Relaxed structures: Co3Cu4Al7

The amount of Zn in Co3Cu4Al7 was varied, by putting it in place of one Al atom (site 1 of 4) in cells of 28 and 14 atoms. In each cell the atoms and the lattice relaxed.

Co3Cu4Al7 (P4/mmm), spin-polarized, relaxed in r2SCAN:
{"group": "P4/mmm", "cell": {"a": 2.907, "c": 20.295}, "sites": [["Al", "1b", 0, 0, 0.5], ["Al", "2g", 0, 0, 0.0665], ["Al", "2g", 0, 0, 0.2161], ["Al", "2g", 0, 0, 0.366], ["Co", "1c", 0.5, 0.5, 0], ["Co", "2h", 0.5, 0.5, 0.4302], ["Cu", "2h", 0.5, 0.5, 0.1415], ["Cu", "2h", 0.5, 0.5, 0.2906]]}

Co3Cu4Al7 (P4/mmm), spin-polarized, relaxed in HSE06 (doubtful):
{"group": "P4/mmm", "cell": {"a": 2.907, "c": 20.733}, "sites": [["Al", "1b", 0, 0, 0.5], ["Al", "2g", 0, 0, 0.065], ["Al", "2g", 0, 0, 0.2159], ["Al", "2g", 0, 0, 0.3679], ["Co", "1c", 0.5, 0.5, 0], ["Co", "2h", 0.5, 0.5, 0.4301], ["Cu", "2h", 0.5, 0.5, 0.1405], ["Cu", "2h", 0.5, 0.5, 0.291]]}

Zn substituting for Al (site 1 of 4) in Co3Cu4Al7 (P4/mmm), 7.14% Zn, spin-polarized, relaxed in PBEsol:
28
Lattice="-2.8778 2.8778 0 -2.8778 -2.8778 0 2.8778 0 20.5299" pbc="T T T"
Co -1.439 -1.439 0.002
Co -1.439 1.439 0.002
Al -2.878 0 1.361
Al 0 0 1.361
Cu -1.439 -1.439 2.908
Cu -1.439 1.439 2.908
Al -2.878 0 4.445
Al 0 0 4.445
Cu -1.439 -1.439 5.978
Cu -1.439 1.439 5.978
Al -2.878 0 7.52
Al 0 0 7.526
Co -1.439 -1.439 8.842
Co -1.439 1.439 8.842
Al -2.878 0 10.26
Al 0 0 10.288
Co -1.439 -1.439 11.654
Co -1.439 1.439 11.654
Al -2.878 0 12.995
Zn 0 0 13.063
Cu -1.439 -1.439 14.549
Cu -1.439 1.439 14.549
Al -2.878 0 16.079
Al 0 0 16.083
Cu -1.439 -1.439 17.628
Cu -1.439 1.439 17.628
Al -2.878 0 19.172
Al 0 0 19.17

Zn substituting for Al (site 1 of 4) in Co3Cu4Al7 (P4/mmm), 7.14% Zn, spin-polarized, relaxed in r2SCAN (doubtful):
28
Lattice="-2.8912 2.8912 0 -2.8912 -2.8912 0 2.8912 0 20.5074" pbc="T T T"
Co -1.446 -1.446 0.005
Co -1.446 1.446 0.005
Al -2.891 0 1.36
Al 0 0 1.36
Cu -1.446 -1.446 2.905
Cu -1.446 1.446 2.905
Al -2.891 0 4.442
Al 0 0 4.442
Cu -1.446 -1.446 5.974
Cu -1.446 1.446 5.974
Al -2.891 0 7.521
Al 0 0 7.527
Co -1.446 -1.446 8.824
Co -1.446 1.446 8.824
Al -2.891 0 10.249
Al 0 0 10.277
Co -1.446 -1.446 11.642
Co -1.446 1.446 11.642
Al -2.891 0 12.963
Zn 0 0 13.035
Cu -1.446 -1.446 14.531
Cu -1.446 1.446 14.531
Al -2.891 0 16.062
Al 0 0 16.066
Cu -1.446 -1.446 17.611
Cu -1.446 1.446 17.611
Al -2.891 0 19.154
Al 0 0 19.153

Zn substituting for Al (site 1 of 4) in Co3Cu4Al7 (P4/mmm), 14.3% Zn, spin-polarized, relaxed in PBEsol:
14
Lattice="2.8853 0 0 0 2.8853 0 0 0 20.3834" pbc="T T T"
Co 1.443 1.443 0.01
Al 0 0 1.36
Cu 1.443 1.443 2.885
Al 0 0 4.409
Cu 1.443 1.443 5.933
Al 0 0 7.461
Co 1.443 1.443 8.767
Al 0 0 10.213
Co 1.443 1.443 11.55
Zn 0 0 12.96
Cu 1.443 1.443 14.442
Al 0 0 15.963
Cu 1.443 1.443 17.505
Al 0 0 19.034

Zn substituting for Al (site 1 of 4) in Co3Cu4Al7 (P4/mmm), 14.3% Zn, spin-polarized, relaxed in r2SCAN:
14
Lattice="2.8933 0 0 0 2.8933 0 0 0 20.425" pbc="T T T"
Co 1.447 1.447 0.007
Al 0 0 1.361
Cu 1.447 1.447 2.893
Al 0 0 4.418
Cu 1.447 1.447 5.943
Al 0 0 7.479
Co 1.447 1.447 8.786
Al 0 0 10.221
Co 1.447 1.447 11.572
Zn 0 0 12.986
Cu 1.447 1.447 14.478
Al 0 0 16
Cu 1.447 1.447 17.543
Al 0 0 19.075
